Relaxed structures: FeI2

One point defect at a time was put into FeI2: Fe vacancy; H interstitial. The perfect cell has 27 atoms. Its lattice was held, and the atoms relaxed.

FeI2 (P-3m1), spin-polarized, relaxed in rVV10:
{"group": "P-3m1", "cell": {"a": 4.039, "c": 6.693}, "sites": [["Fe", "1a", 0, 0, 0], ["I", "2d", "1/3", "2/3", 0.2438]]}

A neutral Fe vacancy in FeI2 (P-3m1), 27-atom cell, spin-polarized, relaxed in rVV10:
{"group": "R-3m", "cell": {"a": 12.116, "c": 20.078}, "sites": [["Fe", "6c", 0, 0, 0.3291], ["Fe", "18f", 0, 0.318, 0], ["I", "18h", 0.1088, 0.5544, 0.5835], ["I", "18h", 0.1092, 0.5546, 0.9208], ["I", "18h", 0.1109, 0.5554, 0.252]]}

A neutral H interstitial in FeI2 (P-3m1), 27-atom cell, spin-polarized, relaxed in rVV10:
{"group": "R3m", "cell": {"a": 12.116, "c": 20.078}, "sites": [["Fe", "3a", 0, 0, 0.0075], ["Fe", "3a", 0, 0, 0.336], ["Fe", "3a", 0, 0, 0.6534], ["Fe", "18c", 0.0105, 0.3356, 0.0055], ["H", "3a", 0, 0, 0.5776], ["I", "9b", 0.0987, 0.5494, 0.2547], ["I", "9b", 0.1106, 0.2213, 0.2563], ["I", "9b", 0.1108, 0.2216, 0.9222], ["I", "9b", 0.2182, 0.1091, 0.7459], ["I", "9b", 0.2205, 0.1103, 0.4216], ["I", "9b", 0.2219, 0.4438, 0.7524]]}
